Relaxed structures: SrHfIr2Al

In SrHfIr2Al, one Hf atom in 5 was replaced by Zr or Ta. All runs used one cell of 25 atoms, in which the atoms and the lattice relaxed.

SrHfIr2Al (I-4m2), relaxed in HSE06:
{"group": "I-4m2", "cell": {"a": 4.26, "c": 11.425}, "sites": [["Al", "2c", 0, 0.5, 0.25], ["Hf", "2d", 0, 0.5, 0.75], ["Ir", "4e", 0, 0, 0.3843], ["Sr", "2a", 0, 0, 0]]}

SrHfIr2Al (I-4m2), relaxed in HISS:
{"group": "I-4m2", "cell": {"a": 4.246, "c": 11.441}, "sites": [["Al", "2c", 0, 0.5, 0.25], ["Hf", "2d", 0, 0.5, 0.75], ["Ir", "4e", 0, 0, 0.3847], ["Sr", "2a", 0, 0, 0]]}

Zr substituting for Hf in SrHfIr2Al (I-4m2), 1 in 5, relaxed in r2SCAN:
{"group": "I-4", "cell": {"a": 9.565, "c": 11.368}, "sites": [["Al", "2b", 0, 0, 0.5], ["Al", "8g", 0.1002, 0.3008, 0.0001], ["Hf", "8g", 0.1002, 0.3, 0.4999], ["Ir", "4f", 0, 0.5, 0.1344], ["Ir", "8g", 0.0999, 0.7997, 0.6341], ["Ir", "8g", 0.1005, 0.7989, 0.865], ["Sr", "2d", 0, 0.5, 0.75], ["Sr", "8g", 0.0999, 0.8, 0.2502], ["Zr", "2a", 0, 0, 0]]}

Zr substituting for Hf in SrHfIr2Al (I-4m2), 1 in 5, relaxed in PBEsol:
{"group": "I-4", "cell": {"a": 9.498, "c": 11.304}, "sites": [["Al", "2b", 0, 0, 0.5], ["Al", "8g", 0.1002, 0.3006, 0.0001], ["Hf", "8g", 0.1002, 0.3001, 0.4999], ["Ir", "4f", 0, 0.5, 0.1349], ["Ir", "8g", 0.0999, 0.7998, 0.6346], ["Ir", "8g", 0.1003, 0.7991, 0.8646], ["Sr", "2d", 0, 0.5, 0.75], ["Sr", "8g", 0.0999, 0.8, 0.2502], ["Zr", "2a", 0, 0, 0]]}

Zr substituting for Hf in SrHfIr2Al (I-4m2), 1 in 5, relaxed in HSE06:
{"group": "I-4", "cell": {"a": 9.535, "c": 11.418}, "sites": [["Al", "2b", 0, 0, 0.5], ["Al", "8g", 0.1002, 0.3005, 0], ["Hf", "8g", 0.1002, 0.3001, 0.5], ["Ir", "4f", 0, 0.5, 0.1343], ["Ir", "8g", 0.0999, 0.7998, 0.6342], ["Ir", "8g", 0.1002, 0.7994, 0.8652], ["Sr", "2d", 0, 0.5, 0.75], ["Sr", "8g", 0.0999, 0.8, 0.2502], ["Zr", "2a", 0, 0, 0]]}

Zr substituting for Hf in SrHfIr2Al (I-4m2), 1 in 5, relaxed in HISS:
{"group": "I-4", "cell": {"a": 9.504, "c": 11.434}, "sites": [["Al", "2b", 0, 0, 0.5], ["Al", "8g", 0.1002, 0.3006, 0], ["Hf", "8g", 0.1002, 0.3001, 0.5], ["Ir", "4f", 0, 0.5, 0.1347], ["Ir", "8g", 0.0999, 0.7998, 0.6345], ["Ir", "8g", 0.1002, 0.7993, 0.8649], ["Sr", "2d", 0, 0.5, 0.75], ["Sr", "8g", 0.0999, 0.7999, 0.2502], ["Zr", "2a", 0, 0, 0]]}

Ta substituting for Hf in SrHfIr2Al (I-4m2), 1 in 5, relaxed in r2SCAN:
{"group": "I-4", "cell": {"a": 9.528, "c": 11.356}, "sites": [["Al", "2b", 0, 0, 0.5], ["Al", "8g", 0.0999, 0.2991, 0.9996], ["Hf", "8g", 0.1003, 0.3001, 0.5005], ["Ir", "4f", 0, 0.5, 0.1338], ["Ir", "8g", 0.0971, 0.8059, 0.8681], ["Ir", "8g", 0.1001, 0.7998, 0.635], ["Sr", "2d", 0, 0.5, 0.75], ["Sr", "8g", 0.1, 0.7996, 0.2498], ["Ta", "2a", 0, 0, 0]]}

Ta substituting for Hf in SrHfIr2Al (I-4m2), 1 in 5, relaxed in PBEsol:
{"group": "I-4", "cell": {"a": 9.468, "c": 11.282}, "sites": [["Al", "2b", 0, 0, 0.5], ["Al", "8g", 0.1, 0.2992, 0.9996], ["Hf", "8g", 0.1004, 0.3001, 0.5006], ["Ir", "4f", 0, 0.5, 0.1344], ["Ir", "8g", 0.0972, 0.8058, 0.8673], ["Ir", "8g", 0.1001, 0.8, 0.6356], ["Sr", "2d", 0, 0.5, 0.75], ["Sr", "8g", 0.1001, 0.7995, 0.2498], ["Ta", "2a", 0, 0, 0]]}

Ta substituting for Hf in SrHfIr2Al (I-4m2), 1 in 5, relaxed in HSE06:
{"group": "I-4", "cell": {"a": 9.496, "c": 11.411}, "sites": [["Al", "2b", 0, 0, 0.5], ["Al", "8g", 0.0999, 0.2989, 0.9996], ["Hf", "8g", 0.1003, 0.3001, 0.5005], ["Ir", "4f", 0, 0.5, 0.1337], ["Ir", "8g", 0.0968, 0.8065, 0.8682], ["Ir", "8g", 0.1002, 0.7999, 0.635], ["Sr", "2d", 0, 0.5, 0.75], ["Sr", "8g", 0.1001, 0.7994, 0.2497], ["Ta", "2a", 0, 0, 0]]}

Ta substituting for Hf in SrHfIr2Al (I-4m2), 1 in 5, relaxed in HISS:
{"group": "I-4", "cell": {"a": 9.462, "c": 11.43}, "sites": [["Al", "2b", 0, 0, 0.5], ["Al", "8g", 0.0999, 0.2987, 0.9996], ["Hf", "8g", 0.1002, 0.3001, 0.5006], ["Ir", "4f", 0, 0.5, 0.1339], ["Ir", "8g", 0.0966, 0.8068, 0.868], ["Ir", "8g", 0.1003, 0.7999, 0.6352], ["Sr", "2d", 0, 0.5, 0.75], ["Sr", "8g", 0.1, 0.7993, 0.2498], ["Ta", "2a", 0, 0, 0]]}
